Relaxed structures: LaH3

A uniaxial stress strained LaH3 along [110]. Positive strain is tensile. The atoms and the rest of the lattice relaxed, so that the only stress is the imposed one.

LaH3 (Fm-3m), relaxed in PBE (Quantum ESPRESSO):
{"group": "Fm-3m", "cell": {"a": 5.57}, "sites": [["H", "4b", 0, 0, 0.5], ["H", "8c", 0.25, 0.25, 0.25], ["La", "4a", 0, 0, 0]]}

LaH3 (Fm-3m), -1% uniaxial strain along [110], relaxed in PBE (Quantum ESPRESSO):
{"group": "Immm", "cell": {"a": 3.899, "b": 3.909, "c": 5.66}, "sites": [["H", "2c", 0, 0, 0.5], ["H", "4j", 0, 0.5, 0.2498], ["La", "2a", 0, 0, 0]]}

LaH3 (Fm-3m), -0.5% uniaxial strain along [110], relaxed in PBE (Quantum ESPRESSO):
{"group": "Immm", "cell": {"a": 3.919, "b": 3.924, "c": 5.615}, "sites": [["H", "2c", 0, 0, 0.5], ["H", "4j", 0, 0.5, 0.2499], ["La", "2a", 0, 0, 0]]}

LaH3 (Fm-3m), +0.5% uniaxial strain along [110], relaxed in PBE (Quantum ESPRESSO):
{"group": "Immm", "cell": {"a": 3.952, "b": 3.958, "c": 5.529}, "sites": [["H", "2c", 0, 0, 0.5], ["H", "4j", 0, 0.5, 0.2499], ["La", "2a", 0, 0, 0]]}

LaH3 (Fm-3m), +1% uniaxial strain along [110], relaxed in PBE (Quantum ESPRESSO):
{"group": "Immm", "cell": {"a": 3.963, "b": 3.978, "c": 5.494}, "sites": [["H", "2c", 0, 0, 0.5], ["H", "4j", 0, 0.5, 0.2498], ["La", "2a", 0, 0, 0]]}

LaH3 (Fm-3m), +1% uniaxial strain along [110], other dimensions held, relaxed in PBE (Quantum ESPRESSO):
{"group": "Immm", "cell": {"a": 3.939, "b": 3.978, "c": 5.57}, "sites": [["H", "2c", 0, 0, 0.5], ["H", "4j", 0, 0.5, 0.2494], ["La", "2a", 0, 0, 0]]}
